Computed properties of LuCu2Li (Fm-3m)

This crystal was built from LuAu2In (Fm-3m) by replacing Au by Cu, then replacing In by Li.

How was it computed?
VASP relaxed the cell in PBEsol, with PBE PAW potentials (Li_sv, Cu, Lu_3), a 520 eV cutoff, Gaussian smearing of 0.1 eV. A copy was also relaxed with the machine-learned potential PET-OMAD-S.

Computing times, on virtual CPUs of a shared server
Method | k-points | One run
PBEsol (VASP) | 10×10×10 | not given
r2SCAN (GPAW) | 10×10×10 | 2.9 min on 2 CPUs
PET-OMAD-S | n/a | under 1 s on 1 CPU
One run is the wall time to compute the 4-atom cell from scratch, at fixed geometry with those k-points, plus any analysis of its bands, orbitals and charges, which differs between methods.

A machine-learned potential finds that this structure, once disturbed, distorts and gains at least 43 meV per atom. The density of states is a broadened average over interpolated bands, and can be 20% or more from the value at the Fermi level itself. The Fermi velocity is from interpolated bands, which at times puts it 10 to 20% too low.

Where are the atoms?
The crystal is cubic, Fm-3m (No. 225), with a = 6.361 Å. Its sites are Li 4a (0, 0, 0); Lu 4b (0, 0, 1/2); Cu 8c (1/4, 1/4, 1/4).

What is known of its stability?
At 0 K, PBEsol finds no imaginary vibration at the zone centre, though PBEsol in the program GPAW finds almost no stiffness against one strain.

What does the calculation predict?
Formation energy (eV/atom): PBEsol gives −0.060, PET-OMAD-S gives −0.035
Volume per atom (Å³): PBEsol gives 16.09, PET-OMAD-S gives 16.32
Bulk modulus (GPa): PBEsol gives 70, PET-OMAD-S gives 68
Density of states at E_F (states/eV per atom): PBEsol gives 0.67
Shear modulus (GPa): PBEsol gives 3, PET-OMAD-S gives 6
Debye temperature from elasticity (K): PBEsol gives 84, PET-OMAD-S gives 115
Highest phonon at Γ (cm⁻¹): PBEsol gives 341, PET-OMAD-S gives 328
Mean Fermi velocity (10⁵ m/s): PBEsol gives 5.4

It has no band gap in PBEsol. Local-orbital vdW-DF-cx in the program SIESTA disagrees on the Debye temperature from elasticity, giving 173 K.